Relaxed structures: Ti2WMoS8

Shear strain was applied to Ti2WMoS8 between [1-100] and [11-20]. The strain is the decrease of the right angle between them, in hundredths of a radian. Only the atoms relaxed in the strained cells.

Ti2WMoS8 (P3m1), relaxed in rev-vdW-DF2 (VASP):
{"group": "P3m1", "cell": {"a": 3.237, "c": 24.307}, "sites": [["Mo", "1a", 0, 0, 0.8743], ["S", "1a", 0, 0, 0.0615], ["S", "1a", 0, 0, 0.1892], ["S", "1a", 0, 0, 0.5621], ["S", "1a", 0, 0, 0.6879], ["S", "1b", "1/3", "2/3", 0.3125], ["S", "1b", "1/3", "2/3", 0.4383], ["S", "1b", "1/3", "2/3", 0.8107], ["S", "1b", "1/3", "2/3", 0.9377], ["Ti", "1a", 0, 0, 0.3756], ["Ti", "1b", "1/3", "2/3", 0.6248], ["W", "1b", "1/3", "2/3", 0.1254]]}

Ti2WMoS8 (P3m1), +1.2% shear strain between [1-100] and [11-20], relaxed in rev-vdW-DF2 (VASP):
12
Lattice="2.8133 1.6355 0 -2.7938 1.6018 0 0 0 24.3076" pbc="T T T"
S 0.019 3.232 1.496
W -0.925 1.612 3.048
S 0.02 3.232 4.6
S -0.925 1.621 7.597
Ti 2.813 1.635 9.131
S -0.925 1.62 10.654
S 0.019 3.23 13.664
Ti -0.925 1.613 15.187
S 0.02 3.229 16.72
S -0.925 1.618 19.705
Mo 0 0.001 21.25
S -0.925 1.618 22.793

Ti2WMoS8 (P3m1), +2.4% shear strain between [1-100] and [11-20], relaxed in rev-vdW-DF2 (VASP):
12
Lattice="2.823 1.6523 0 -2.7841 1.585 0 0 0 24.3076" pbc="T T T"
S 0.039 3.227 1.496
W -0.915 1.605 3.048
S 0.039 3.227 4.601
S -0.915 1.624 7.596
Ti 0.039 3.237 9.131
S -0.915 1.622 10.653
S 0.039 3.223 13.664
Ti -0.915 1.608 15.187
S 0.039 3.221 16.72
S -0.915 1.617 19.706
Mo 0 0.002 21.251
S -0.915 1.617 22.794

Ti2WMoS8 (P3m1), +3.6% shear strain between [1-100] and [11-20], relaxed in rev-vdW-DF2 (VASP):
12
Lattice="2.8327 1.6691 0 -2.7744 1.5682 0 0 0 24.3076" pbc="T T T"
S 0.059 3.222 1.496
W -0.906 1.598 3.048
S 0.059 3.222 4.6
S -0.906 1.626 7.596
Ti 0.059 3.236 9.13
S -0.905 1.624 10.652
S 0.058 3.216 13.664
Ti -0.906 1.603 15.187
S 0.059 3.213 16.72
S -0.906 1.617 19.706
Mo 0 0.004 21.251
S -0.906 1.617 22.794
